Relaxed structures: CdPb2Sn3Te5Se

In CdPb2Sn3Te5Se, a fraction x of the Se atoms was replaced by S. Every composition used one cell of 24 atoms with 2 of these sites, and the atoms and the lattice relaxed.

CdPb2Sn3Te5Se (P1), relaxed in PBEsol (GPAW):
24
Lattice="-0.0196 8.8023 -0.0018 1.9796 4.3984 -8.5304 -9.6265 -2.1791 -0.0377" pbc="T T T"
Cd -7.479 6.617 -8.52
Cd -7.489 11.018 -8.521
Se -4.667 6.617 -7.912
Se -4.677 11.018 -7.913
Sn -1.653 6.609 -7.165
Sn -1.662 11.01 -7.166
Te 1.396 6.599 -6.535
Te 1.386 11 -6.536
Pb -5.119 4.413 -5.82
Pb -5.129 8.814 -5.821
Te -2.052 8.812 -5.05
Te -2.043 4.411 -5.049
Sn -8.624 2.215 -4.292
Sn -8.634 6.616 -4.293
Te -5.663 2.216 -3.547
Te -5.673 6.617 -3.548
Pb -2.536 2.208 -2.846
Pb -2.546 6.609 -2.847
Te -9.123 0.02 -2.046
Te -9.132 4.421 -2.047
Sn -6.078 0.01 -1.314
Sn -6.088 4.412 -1.315
Te -2.994 0.01 -0.67
Te -3.004 4.411 -0.671

CdPb2Sn3Te5S (P1), relaxed in PBEsol (GPAW):
24
Lattice="-0.0075 8.7029 0.0009 1.9405 4.3487 -8.4943 -9.675 -2.1678 -0.1001" pbc="T T T"
Cd -7.306 6.529 -8.488
Cd -7.309 10.881 -8.487
S -4.697 6.533 -7.944
S -4.701 10.885 -7.944
Sn -1.665 6.53 -7.159
Sn -1.669 10.881 -7.158
Te 1.358 6.524 -6.565
Te 1.355 10.875 -6.564
Pb -5.156 4.351 -5.845
Pb -5.16 8.702 -5.845
Te -2.114 4.356 -5.066
Te -2.118 8.708 -5.065
Sn -8.673 2.178 -4.322
Sn -8.677 6.529 -4.321
Te -5.752 2.181 -3.599
Te -5.756 6.532 -3.599
Pb -2.576 2.18 -2.853
Pb -2.58 6.532 -2.853
Te 0.425 2.174 -1.999
Te 0.421 6.526 -1.998
Sn -6.154 0.001 -1.246
Sn -6.158 4.352 -1.245
Te -3.151 0.006 -0.726
Te -3.155 4.358 -0.725
